Relaxed structures: HfNb5CN5

Hydrostatic pressure was applied to HfNb5CN5. The atoms and the lattice relaxed at each pressure.

HfNb5CN5 (P3m1), unstable to distortion according to a learned potential, relaxed in PBEsol (VASP):
{"group": "P3m1", "cell": {"a": 3.122, "c": 15.259}, "sites": [["C", "1a", 0, 0, 0.5025], ["Hf", "1a", 0, 0, 0.2474], ["N", "1a", 0, 0, 0.9963], ["N", "1b", "1/3", "2/3", 0.1649], ["N", "1b", "1/3", "2/3", 0.6705], ["N", "1c", "2/3", "1/3", 0.3319], ["N", "1c", "2/3", "1/3", 0.8346], ["Nb", "1a", 0, 0, 0.7535], ["Nb", "1b", "1/3", "2/3", 0.4217], ["Nb", "1b", "1/3", "2/3", 0.9142], ["Nb", "1c", "2/3", "1/3", 0.0808], ["Nb", "1c", "2/3", "1/3", 0.5819]]}

HfNb5CN5 (P3m1), at 4 GPa, relaxed in r2SCAN (VASP):
{"group": "P3m1", "cell": {"a": 3.135, "c": 15.286}, "sites": [["C", "1a", 0, 0, 0.5023], ["Hf", "1a", 0, 0, 0.2468], ["N", "1a", 0, 0, 0.9957], ["N", "1b", "1/3", "2/3", 0.1665], ["N", "1b", "1/3", "2/3", 0.6709], ["N", "1c", "2/3", "1/3", 0.3304], ["N", "1c", "2/3", "1/3", 0.8346], ["Nb", "1a", 0, 0, 0.7552], ["Nb", "1b", "1/3", "2/3", 0.4232], ["Nb", "1b", "1/3", "2/3", 0.913], ["Nb", "1c", "2/3", "1/3", 0.0815], ["Nb", "1c", "2/3", "1/3", 0.5802]]}

HfNb5CN5 (P3m1), at 4 GPa, relaxed in PBEsol (VASP):
{"group": "P3m1", "cell": {"a": 3.11, "c": 15.193}, "sites": [["C", "1a", 0, 0, 0.5025], ["Hf", "1a", 0, 0, 0.2475], ["N", "1a", 0, 0, 0.9963], ["N", "1b", "1/3", "2/3", 0.1648], ["N", "1b", "1/3", "2/3", 0.6703], ["N", "1c", "2/3", "1/3", 0.332], ["N", "1c", "2/3", "1/3", 0.8345], ["Nb", "1a", 0, 0, 0.7534], ["Nb", "1b", "1/3", "2/3", 0.4215], ["Nb", "1b", "1/3", "2/3", 0.9143], ["Nb", "1c", "2/3", "1/3", 0.0808], ["Nb", "1c", "2/3", "1/3", 0.5821]]}

HfNb5CN5 (P3m1), at 8 GPa, relaxed in r2SCAN (VASP):
{"group": "P3m1", "cell": {"a": 3.12, "c": 15.246}, "sites": [["C", "1a", 0, 0, 0.5022], ["Hf", "1a", 0, 0, 0.2471], ["N", "1a", 0, 0, 0.996], ["N", "1b", "1/3", "2/3", 0.1663], ["N", "1b", "1/3", "2/3", 0.6705], ["N", "1c", "2/3", "1/3", 0.3307], ["N", "1c", "2/3", "1/3", 0.8346], ["Nb", "1a", 0, 0, 0.7544], ["Nb", "1b", "1/3", "2/3", 0.4226], ["Nb", "1b", "1/3", "2/3", 0.9136], ["Nb", "1c", "2/3", "1/3", 0.0814], ["Nb", "1c", "2/3", "1/3", 0.5807]]}

HfNb5CN5 (P3m1), at 8 GPa, relaxed in PBEsol (VASP):
{"group": "P3m1", "cell": {"a": 3.097, "c": 15.135}, "sites": [["C", "1a", 0, 0, 0.5025], ["Hf", "1a", 0, 0, 0.2475], ["N", "1a", 0, 0, 0.9964], ["N", "1b", "1/3", "2/3", 0.1647], ["N", "1b", "1/3", "2/3", 0.6703], ["N", "1c", "2/3", "1/3", 0.3321], ["N", "1c", "2/3", "1/3", 0.8345], ["Nb", "1a", 0, 0, 0.7533], ["Nb", "1b", "1/3", "2/3", 0.4213], ["Nb", "1b", "1/3", "2/3", 0.9144], ["Nb", "1c", "2/3", "1/3", 0.0807], ["Nb", "1c", "2/3", "1/3", 0.5823]]}

HfNb5CN5 (P3m1), at 12 GPa, relaxed in r2SCAN (VASP):
{"group": "P3m1", "cell": {"a": 3.107, "c": 15.194}, "sites": [["C", "1a", 0, 0, 0.5022], ["Hf", "1a", 0, 0, 0.2472], ["N", "1a", 0, 0, 0.9961], ["N", "1b", "1/3", "2/3", 0.1662], ["N", "1b", "1/3", "2/3", 0.6703], ["N", "1c", "2/3", "1/3", 0.3309], ["N", "1c", "2/3", "1/3", 0.8345], ["Nb", "1a", 0, 0, 0.754], ["Nb", "1b", "1/3", "2/3", 0.4223], ["Nb", "1b", "1/3", "2/3", 0.9138], ["Nb", "1c", "2/3", "1/3", 0.0814], ["Nb", "1c", "2/3", "1/3", 0.5809]]}

HfNb5CN5 (P3m1), at 12 GPa, relaxed in PBEsol (VASP):
{"group": "P3m1", "cell": {"a": 3.086, "c": 15.077}, "sites": [["C", "1a", 0, 0, 0.5025], ["Hf", "1a", 0, 0, 0.2476], ["N", "1a", 0, 0, 0.9964], ["N", "1b", "1/3", "2/3", 0.1647], ["N", "1b", "1/3", "2/3", 0.6702], ["N", "1c", "2/3", "1/3", 0.3322], ["N", "1c", "2/3", "1/3", 0.8345], ["Nb", "1a", 0, 0, 0.7532], ["Nb", "1b", "1/3", "2/3", 0.4212], ["Nb", "1b", "1/3", "2/3", 0.9144], ["Nb", "1c", "2/3", "1/3", 0.0807], ["Nb", "1c", "2/3", "1/3", 0.5825]]}
